Relaxed structures: Mg2CdZnS4

In Mg2CdZnS4, one Cd atom in 6 (site 2 of 2) was replaced by Al, Ga or Hg. All runs used one cell of 48 atoms, in which the atoms and the lattice relaxed.

Mg2CdZnS4 (P3m1), relaxed in r2SCAN:
{"group": "P3m1", "cell": {"a": 3.987, "c": 26.19}, "sites": [["Cd", "1a", 0, 0, 0.7459], ["Cd", "1c", "2/3", "1/3", 0.4964], ["Mg", "1a", 0, 0, 0.1277], ["Mg", "1b", "1/3", "2/3", 0.2524], ["Mg", "1b", "1/3", "2/3", 0.8773], ["Mg", "1c", "2/3", "1/3", 0.0024], ["S", "1a", 0, 0, 0.0342], ["S", "1a", 0, 0, 0.2834], ["S", "1a", 0, 0, 0.649], ["S", "1b", "1/3", "2/3", 0.1591], ["S", "1b", "1/3", "2/3", 0.5339], ["S", "1b", "1/3", "2/3", 0.7841], ["S", "1c", "2/3", "1/3", 0.3994], ["S", "1c", "2/3", "1/3", 0.9089], ["Zn", "1a", 0, 0, 0.3726], ["Zn", "1b", "1/3", "2/3", 0.6228]]}

Mg2CdZnS4 (P3m1), relaxed in HSE06:
{"group": "P3m1", "cell": {"a": 3.999, "c": 26.202}, "sites": [["Cd", "1a", 0, 0, 0.7468], ["Cd", "1c", "2/3", "1/3", 0.4966], ["Mg", "1a", 0, 0, 0.1275], ["Mg", "1b", "1/3", "2/3", 0.2518], ["Mg", "1b", "1/3", "2/3", 0.8777], ["Mg", "1c", "2/3", "1/3", 0.0025], ["S", "1a", 0, 0, 0.034], ["S", "1a", 0, 0, 0.2825], ["S", "1a", 0, 0, 0.6498], ["S", "1b", "1/3", "2/3", 0.1585], ["S", "1b", "1/3", "2/3", 0.5336], ["S", "1b", "1/3", "2/3", 0.7844], ["S", "1c", "2/3", "1/3", 0.3995], ["S", "1c", "2/3", "1/3", 0.909], ["Zn", "1a", 0, 0, 0.3723], ["Zn", "1b", "1/3", "2/3", 0.6231]]}

Al substituting for Cd (site 2 of 2) in Mg2CdZnS4 (P3m1), 1 in 6, relaxed in r2SCAN:
{"group": "P31m", "cell": {"a": 6.911, "c": 26.094}, "sites": [["Al", "1a", 0, 0, 0.5031], ["Cd", "2b", "1/3", "2/3", 0.5044], ["Cd", "3c", 0, 0.3345, 0.255], ["Mg", "1a", 0, 0, 0.9974], ["Mg", "2b", "1/3", "2/3", 0.9974], ["Mg", "3c", 0, 0.333, 0.8717], ["Mg", "3c", 0, 0.6645, 0.7466], ["Mg", "3c", 0, 0.6668, 0.123], ["S", "1a", 0, 0, 0.0912], ["S", "1a", 0, 0, 0.5918], ["S", "2b", "1/3", "2/3", 0.0912], ["S", "2b", "1/3", "2/3", 0.6009], ["S", "3c", 0, 0.3299, 0.7151], ["S", "3c", 0, 0.3333, 0.9655], ["S", "3c", 0, 0.3378, 0.3532], ["S", "3c", 0, 0.6662, 0.8401], ["S", "3c", 0, 0.6676, 0.2167], ["S", "3c", 0, 0.6948, 0.4701], ["Zn", "3c", 0, 0.3358, 0.6255], ["Zn", "3c", 0, 0.673, 0.3773]]}

Al substituting for Cd (site 2 of 2) in Mg2CdZnS4 (P3m1), 1 in 6, relaxed in PBEsol:
{"group": "P31m", "cell": {"a": 6.877, "c": 25.983}, "sites": [["Al", "1a", 0, 0, 0.5029], ["Cd", "2b", "1/3", "2/3", 0.504], ["Cd", "3c", 0, 0.3346, 0.2557], ["Mg", "1a", 0, 0, 0.9979], ["Mg", "2b", "1/3", "2/3", 0.9979], ["Mg", "3c", 0, 0.333, 0.8716], ["Mg", "3c", 0, 0.6644, 0.7458], ["Mg", "3c", 0, 0.6668, 0.1241], ["S", "1a", 0, 0, 0.0919], ["S", "1a", 0, 0, 0.592], ["S", "2b", "1/3", "2/3", 0.092], ["S", "2b", "1/3", "2/3", 0.6001], ["S", "3c", 0, 0.33, 0.7138], ["S", "3c", 0, 0.3333, 0.9656], ["S", "3c", 0, 0.3376, 0.3535], ["S", "3c", 0, 0.6662, 0.8396], ["S", "3c", 0, 0.6677, 0.2182], ["S", "3c", 0, 0.6923, 0.4697], ["Zn", "3c", 0, 0.3356, 0.6245], ["Zn", "3c", 0, 0.6725, 0.3773]]}

Al substituting for Cd (site 2 of 2) in Mg2CdZnS4 (P3m1), 1 in 6, relaxed in HSE06:
{"group": "P31m", "cell": {"a": 6.929, "c": 26.132}, "sites": [["Al", "1a", 0, 0, 0.4969], ["Cd", "2b", "1/3", "2/3", 0.4954], ["Cd", "3c", 0, 0.6656, 0.7461], ["Mg", "1a", 0, 0, 0.0026], ["Mg", "2b", "1/3", "2/3", 0.0026], ["Mg", "3c", 0, 0.3332, 0.8775], ["Mg", "3c", 0, 0.3354, 0.2527], ["Mg", "3c", 0, 0.667, 0.128], ["S", "1a", 0, 0, 0.4084], ["S", "1a", 0, 0, 0.909], ["S", "2b", "1/3", "2/3", 0.3991], ["S", "2b", "1/3", "2/3", 0.909], ["S", "3c", 0, 0.3052, 0.5296], ["S", "3c", 0, 0.3325, 0.7838], ["S", "3c", 0, 0.3338, 0.1592], ["S", "3c", 0, 0.6623, 0.6477], ["S", "3c", 0, 0.6667, 0.0343], ["S", "3c", 0, 0.67, 0.2839], ["Zn", "3c", 0, 0.327, 0.623], ["Zn", "3c", 0, 0.6642, 0.3739]]}

Ga substituting for Cd (site 2 of 2) in Mg2CdZnS4 (P3m1), 1 in 6, relaxed in r2SCAN:
{"group": "P31m", "cell": {"a": 6.908, "c": 26.139}, "sites": [["Cd", "2b", "1/3", "2/3", 0.4961], ["Cd", "3c", 0, 0.6661, 0.7455], ["Ga", "1a", 0, 0, 0.4965], ["Mg", "1a", 0, 0, 0.0025], ["Mg", "2b", "1/3", "2/3", 0.0025], ["Mg", "3c", 0, 0.3333, 0.8772], ["Mg", "3c", 0, 0.3344, 0.253], ["Mg", "3c", 0, 0.6668, 0.128], ["S", "1a", 0, 0, 0.4043], ["S", "1a", 0, 0, 0.9089], ["S", "2b", "1/3", "2/3", 0.3995], ["S", "2b", "1/3", "2/3", 0.9088], ["S", "3c", 0, 0.3129, 0.5314], ["S", "3c", 0, 0.3329, 0.7837], ["S", "3c", 0, 0.3335, 0.1595], ["S", "3c", 0, 0.6646, 0.6477], ["S", "3c", 0, 0.6667, 0.0343], ["S", "3c", 0, 0.6683, 0.2843], ["Zn", "3c", 0, 0.3299, 0.6227], ["Zn", "3c", 0, 0.6653, 0.3737]]}

Ga substituting for Cd (site 2 of 2) in Mg2CdZnS4 (P3m1), 1 in 6, relaxed in PBEsol:
{"group": "P31m", "cell": {"a": 6.877, "c": 26.01}, "sites": [["Cd", "2b", "1/3", "2/3", 0.5036], ["Cd", "3c", 0, 0.3341, 0.2554], ["Ga", "1a", 0, 0, 0.5032], ["Mg", "1a", 0, 0, 0.998], ["Mg", "2b", "1/3", "2/3", 0.998], ["Mg", "3c", 0, 0.3332, 0.8718], ["Mg", "3c", 0, 0.6653, 0.7461], ["Mg", "3c", 0, 0.6667, 0.124], ["S", "1a", 0, 0, 0.0919], ["S", "1a", 0, 0, 0.5949], ["S", "2b", "1/3", "2/3", 0.092], ["S", "2b", "1/3", "2/3", 0.5997], ["S", "3c", 0, 0.3314, 0.7144], ["S", "3c", 0, 0.3333, 0.9657], ["S", "3c", 0, 0.3356, 0.3528], ["S", "3c", 0, 0.6664, 0.8399], ["S", "3c", 0, 0.6672, 0.2179], ["S", "3c", 0, 0.6859, 0.4686], ["Zn", "3c", 0, 0.3349, 0.625], ["Zn", "3c", 0, 0.6702, 0.3774]]}

Ga substituting for Cd (site 2 of 2) in Mg2CdZnS4 (P3m1), 1 in 6, relaxed in HSE06:
{"group": "P31m", "cell": {"a": 6.93, "c": 26.16}, "sites": [["Cd", "2b", "1/3", "2/3", 0.4959], ["Cd", "3c", 0, 0.3339, 0.7465], ["Ga", "1a", 0, 0, 0.4966], ["Mg", "1a", 0, 0, 0.0026], ["Mg", "2b", "1/3", "2/3", 0.0026], ["Mg", "3c", 0, 0.3332, 0.1278], ["Mg", "3c", 0, 0.6654, 0.2523], ["Mg", "3c", 0, 0.6667, 0.8776], ["S", "1a", 0, 0, 0.4055], ["S", "1a", 0, 0, 0.909], ["S", "2b", "1/3", "2/3", 0.3995], ["S", "2b", "1/3", "2/3", 0.909], ["S", "3c", 0, 0.3313, 0.2834], ["S", "3c", 0, 0.3333, 0.0341], ["S", "3c", 0, 0.3357, 0.6485], ["S", "3c", 0, 0.6664, 0.1589], ["S", "3c", 0, 0.6671, 0.784], ["S", "3c", 0, 0.6883, 0.5308], ["Zn", "3c", 0, 0.3352, 0.3733], ["Zn", "3c", 0, 0.6706, 0.6232]]}

Hg substituting for Cd (site 2 of 2) in Mg2CdZnS4 (P3m1), 1 in 6, relaxed in r2SCAN:
{"group": "P31m", "cell": {"a": 6.907, "c": 26.207}, "sites": [["Cd", "2b", "1/3", "2/3", 0.4964], ["Cd", "3c", 0, 0.6667, 0.7461], ["Hg", "1a", 0, 0, 0.4952], ["Mg", "1a", 0, 0, 0.0024], ["Mg", "2b", "1/3", "2/3", 0.0024], ["Mg", "3c", 0, 0.3332, 0.2523], ["Mg", "3c", 0, "1/3", 0.8774], ["Mg", "3c", 0, 0.6666, 0.1276], ["S", "1a", 0, 0, 0.3982], ["S", "1a", 0, 0, 0.909], ["S", "2b", "1/3", "2/3", 0.3995], ["S", "2b", "1/3", "2/3", 0.909], ["S", "3c", 0, 0.3333, 0.159], ["S", "3c", 0, 0.3334, 0.7842], ["S", "3c", 0, 0.3352, 0.5343], ["S", "3c", 0, 0.6665, 0.2833], ["S", "3c", 0, 0.6667, 0.0342], ["S", "3c", 0, 0.6667, 0.6493], ["Zn", "3c", 0, 0.3329, 0.6231], ["Zn", "3c", 0, 0.6654, 0.3724]]}

Hg substituting for Cd (site 2 of 2) in Mg2CdZnS4 (P3m1), 1 in 6, relaxed in PBEsol:
{"group": "P31m", "cell": {"a": 6.874, "c": 26.072}, "sites": [["Cd", "2b", "1/3", "2/3", 0.5031], ["Cd", "3c", 0, 0.3333, 0.2548], ["Hg", "1a", 0, 0, 0.504], ["Mg", "1a", 0, 0, 0.9981], ["Mg", "2b", "1/3", "2/3", 0.9981], ["Mg", "3c", 0, 0.3334, 0.8722], ["Mg", "3c", 0, 0.6667, 0.1238], ["Mg", "3c", 0, 0.6668, 0.7468], ["S", "1a", 0, 0, 0.0918], ["S", "1a", 0, 0, 0.6007], ["S", "2b", "1/3", "2/3", 0.0918], ["S", "2b", "1/3", "2/3", 0.5997], ["S", "3c", 0, 0.3333, 0.3513], ["S", "3c", 0, 0.3333, 0.9659], ["S", "3c", 0, 0.3335, 0.7154], ["S", "3c", 0, 0.6646, 0.4658], ["S", "3c", 0, 0.6666, 0.2173], ["S", "3c", 0, 0.6667, 0.8404], ["Zn", "3c", 0, 0.3344, 0.6263], ["Zn", "3c", 0, 0.6669, 0.3771]]}

Hg substituting for Cd (site 2 of 2) in Mg2CdZnS4 (P3m1), 1 in 6, relaxed in HSE06:
{"group": "P31m", "cell": {"a": 6.927, "c": 26.211}, "sites": [["Cd", "2b", "1/3", "2/3", 0.5034], ["Cd", "3c", 0, 0.6667, 0.253], ["Hg", "1a", 0, 0, 0.5042], ["Mg", "1a", 0, 0, 0.9975], ["Mg", "2b", "1/3", "2/3", 0.9975], ["Mg", "3c", 0, 0.3333, 0.7483], ["Mg", "3c", 0, 0.3333, 0.1222], ["Mg", "3c", 0, 0.6667, 0.8726], ["S", "1a", 0, 0, 0.0909], ["S", "1a", 0, 0, 0.6013], ["S", "2b", "1/3", "2/3", 0.0909], ["S", "2b", "1/3", "2/3", 0.6005], ["S", "3c", 0, 0.3333, 0.8416], ["S", "3c", 0, 0.3334, 0.2155], ["S", "3c", 0, 0.3349, 0.4661], ["S", "3c", 0, 0.6666, 0.7176], ["S", "3c", 0, 0.6667, 0.35], ["S", "3c", 0, 0.6667, 0.966], ["Zn", "3c", 0, 0.333, 0.3767], ["Zn", "3c", 0, 0.6658, 0.6279]]}
